Trigonal Nb2Ni3Ag from first principles

This crystal was derived from Ti2Co3Ag (R-3m; itself made from TiCo2 by substitution) by replacing Ti by Nb, then replacing Co by Ni.

Structure relaxed by PBE in the program VASP. Also run on that structure: MS2 (VASP) and LDA (Quantum ESPRESSO). Relaxed separately: the machine-learned potential PET-OMat-S.

Computing times, on virtual CPUs of a shared server
Method | k-points | One run
PBE (VASP) | 9×9×9 | not given
LDA (Quantum ESPRESSO) | 9×9×9 | 4.2 min on 8 CPUs
MS2 (VASP) | 9×9×9 | not given
PET-OMat-S | n/a | under 1 s on 1 CPU
One run is the wall time to compute the 6-atom cell from scratch, at fixed geometry with those k-points, plus any analysis of its bands, orbitals and charges, which differs between methods.

The density of states is a broadened average over interpolated bands, and can be 20% or more from the value at the Fermi level itself. The spins were started parallel, and another order may lie lower.

Property | Method and value
Formation energy (eV/atom) | PBE gives 0.094, PET-OMat-S gives 0.097
Spin moment per atom (μB) | PBE gives 0.27, MS2 gives 0.55, LDA gives 0.00
Volume per atom (Å³) | PBE gives 14.27, PET-OMat-S gives 14.25
Bulk modulus (GPa) | PET-OMat-S gives 178
Density of states at E_F (states/eV per atom) | PBE gives 1.40, MS2 gives 0.89, LDA gives 1.64

It has no band gap in PBE, and the states at the Fermi level are mainly Ni d and Nb d.

At 0 K, PET-OMat-S finds it unstable, with imaginary vibration in a supercell of 48 atoms (down to 78i cm⁻¹). In PBE it is unstable against its elements.

The crystal is trigonal (R-3m). Its primitive cell in JSON:
{"lattice_angstrom": [[1.4171, 2.4546, 4.103], [-2.8343, 0.0, 4.103], [1.4171, -2.4546, 4.103]], "species": ["Nb", "Nb", "Ni", "Ni", "Ni", "Ag"], "fractional": [[0.3814, 0.3814, 0.3814], [0.6186, 0.6186, 0.6186], [0.0, 0.5, 0.0], [0.5, 0.0, 0.0], [0.0, 0.0, 0.5], [0.0, 0.0, 0.0]]}